Computed properties of Cu2SiTe3 (Cmc21)

This crystal was modelled from Cu2SiS3 (Cmc21) by replacing S by Te.

The geometry is from PBEsol (our DFT code, 420 eV cutoff) under symmetry constraints. Single-point runs followed with the hybrid HSE06 (VASP) and the hybrid HISS+SOC (our DFT code). Values from the machine-learned potential SevenNet-0 follow a separate relaxation.

Computing times, on virtual CPUs of a shared AMD EPYC server
Method | k-points | One run
PBEsol (our DFT code) | 4×4×4 | 78 s on 1 CPU
r2SCAN (our DFT code) | 4×4×4 | 65 s on 1 CPU
TASK (VASP) | 4×4×4 | not given
HSE06 (VASP) | 2×2×2 | not given
HISS+SOC (our DFT code) | 2×2×2 | 2.5 min on 4 CPUs
SevenNet-0 | n/a | under 1 s on 1 CPU
One run is the wall time to compute the 12-atom cell from scratch, at fixed geometry with those k-points, plus any analysis of its bands, orbitals and charges, which differs between methods.

HISS is a doubly range-separated hybrid on PBE, with exact exchange only at middle range.

data_Cu2SiTe3
_symmetry_space_group_name_H-M 'Cmc21'
_symmetry_Int_Tables_number 36
_cell_length_a 12.404
_cell_length_b 7.17
_cell_length_c 6.844
_cell_angle_alpha 90
_cell_angle_beta 90
_cell_angle_gamma 90
loop_
_atom_site_label
_atom_site_fract_x
_atom_site_fract_y
_atom_site_fract_z
Si1 0 0.3304 0.0242
Te1 0 0.6738 0.1396
Te2 0.1687 0.1675 0.1336
Cu1 0.3345 0.3354 0.0037

Cu has 4 Te at 2.53 to 2.54 Å; Si has 4 Te at 2.51 to 2.63 Å.

At 0 K, PBEsol finds no imaginary vibration at the zone centre.

Property | Method and value
Band gap (eV) | PBEsol gives 0.20, HSE06 gives 0.83, HISS+SOC gives 0.78
Formation energy (eV/atom) | PBEsol gives −0.032, SevenNet-0 gives −0.107
Volume per atom (Å³) | PBEsol gives 25.36, SevenNet-0 gives 26.63
Bulk modulus (GPa) | PBEsol gives 61, SevenNet-0 gives 49
Shear modulus (GPa) | PBEsol gives 27, SevenNet-0 gives 7
Debye temperature from elasticity (K) | PBEsol gives 244, SevenNet-0 gives 127
Highest TO phonon at Γ (cm⁻¹) | PBEsol gives 351, SevenNet-0 gives 321